Tetragonal CaTiGa from first principles

CaTiGa was modelled from CaScGa (P4/nmm) by replacing Sc by Ti.

Structure relaxed by PBEsol in a DFT program. Relaxed separately: the hybrid HSE06.

Computing times, on virtual CPUs of a shared AMD EPYC server
Method | k-points | One run
PBEsol | 9×9×6 | 25 s on 1 CPU
r2SCAN | 9×9×6 | 39 s on 1 CPU
HSE06 | 7×7×5 | 37 s on 4 CPUs
HSE12s+SOC | 7×7×5 | 3.3 min on 12 CPUs
PBEsol+DMFT (w2dynamics) | 8×8×6 | not given
One run is the wall time to compute the 6-atom cell from scratch, at fixed geometry with those k-points, plus any analysis of its bands, orbitals and charges, which differs between methods. DMFT's k-points and times are for primitive cells, which can have fewer atoms, and one run covers its bands and all the iterations of its loop.

The plasma energy is the unscreened one, from the bands' slopes on the Fermi surface, which was sampled on a fine grid of its own, and not on the k-mesh. It is not the plasmon's energy, which is shifted by transitions between bands. Among metals that have been measured, Drude fits to optical data mostly come within 10% of such values for simple and noble metals. They are up to about 40% lower for transition metals and their compounds, and lower still for strongly correlated ones. The mean over directions is a root mean square, and can be far from the value in any one direction: here the values in the basal plane and along c differ by a factor of up to 1.9. The resistivity is only the part that phonons cause in a perfect, ordered crystal, by the Boltzmann equation with harmonic phonons and no thermal expansion. In tests, half of 74 compounds measured 1.1 to 2 times r2SCAN's value, or 1.2 to 2.1 times PBEsol's, in part from their defects. A quarter measured more, carbides often several times as much, and a few about a third less than was computed. With a mean free path under about 3 nm a real metal's resistivity begins to saturate. That is left out, and may be why PBEsol puts titanium's and vanadium's about 25% high. Vanadium's is 60% high in r2SCAN, which makes its coupling too strong. The mean over directions is the inverse of the mean conductivity, and is near a polycrystal's value. HSE06 tends to make a metal's bands too wide and its moments too large, so a GGA is often nearer to measurement.

The crystal is tetragonal (P4/nmm). Its primitive cell in POSCAR format:
CaTiGa
1.0
4.3791 0 0
0 4.3791 0
0 0 7.0027
Ca Ti Ga
2 2 2
Direct
0.5 0 0.345
0 0.5 0.655
0 0 0
0.5 0.5 0
0.5 0 0.7917
0 0.5 0.2083

At 0 K, PBEsol finds no imaginary vibration in a supercell of 108 atoms.

Method | Formation energy (eV/atom) | Volume per atom (Å³) | Resistivity from phonons at 300 K (mean over directions), in μΩ cm | Drude plasma energy (mean over directions), in eV
PBEsol | −0.270 | 22.38 | 75.5 | 2.65
HSE06 | −0.266 | 23.37 | n/a | n/a

It has no band gap in PBEsol, and the states at the Fermi level are mainly Ti d. It has none in HSE06 or HSE12s+SOC either. r2SCAN in a DFT program disagrees on the resistivity from phonons at 300 K (mean over directions), giving 41.0 μΩ cm. Dynamical mean-field theory (PBEsol+DMFT in w2dynamics; U = 3.7 eV and J = 0.57 eV on Ti d) describes the paramagnet at 600 K. Such results depend on U and J. The paramagnet is a Fermi liquid. It has a mass enhancement of 1.3 and no large unscreened d moment.